ZrSnPt2S2Se6 (Pm)

This crystal was modelled from HfPtSSe3 (Cm; itself made from PtSe2 by substitution) by replacing Hf by Sn, then making a 1 + 1 superlattice of Sn and Zr (100) planes (on the ordered crystal's own axes).

How was it computed?
VASP relaxed the cell in r2SCAN+D3(BJ), with PBE PAW potentials (S, Se, Zr_sv, Sn_d, Pt), a 450 eV cutoff, Gaussian smearing of 0.02 eV. That geometry also served for the hybrid HSE06+D3(BJ) (VASP). A copy was also relaxed with rev-vdW-DF2 (VASP).

Computing times, on virtual CPUs of a shared Intel Xeon server
Method | k-points | One run
r2SCAN+D3(BJ) (VASP) | 7×4×2 | not given
r2SCAN+D3(BJ) (GPAW) | 7×4×2 | 8.7 min on 8 CPUs
rev-vdW-DF2 (VASP) | 7×4×2 | not given
r2SCAN+rVV10 (VASP) | 7×4×2 | not given
TASK (GPAW) | 7×4×2 | 3.9 min on 6 CPUs
HSE06+D3(BJ) (VASP) | 4×2×1 | not given
HSE12s (VASP) | 4×2×1 | not given
One run is the wall time to compute the 12-atom cell from scratch, at fixed geometry with those k-points, plus any analysis of its bands, orbitals and charges, which differs between methods.

Spin-orbit coupling is left out of the properties listed below, though the crystal holds Pt. The formation energy's elemental references include the S8 molecule.

Where are the atoms?
The crystal is monoclinic (Pm). Its primitive cell in POSCAR format:
ZrSnPt2S2Se6
1.0
0 -3.7229 0
-6.2922 0 -0.0302
2.1828 0 -11.7496
S Se Zr Sn Pt
2 6 1 1 2
Direct
0 0.865 0.6348
0.5 0.8603 0.1181
0 0.6109 0.8781
0.5 0.5957 0.3648
0.5 0.3943 0.6156
0 0.4037 0.1203
0.5 0.1498 0.8724
0 0.1371 0.3849
0.5 0.9548 0.5098
0 0.0039 0.0024
0 0.5151 0.4993
0.5 0.5093 0.9995

What does the calculation predict?
Method | Band gap (eV) | Formation energy (eV/atom) | Volume per atom (Å³) | Harmonic-mean electron mass (m_e)
r2SCAN+D3(BJ) | 0.70 | −0.736 | 22.96 | 0.526
HSE06+D3(BJ) | 1.07 | n/a | n/a | n/a
rev-vdW-DF2 | 0.38 | −0.639 | 22.94 | 0.519

In r2SCAN+D3(BJ) the gap is indirect; the valence edge is mainly Se p; the conduction edge is mainly Pt d and Se p. The machine-learned potential MACE-MPA-0+D3(BJ) has no result, as it relaxes the crystal to another structure.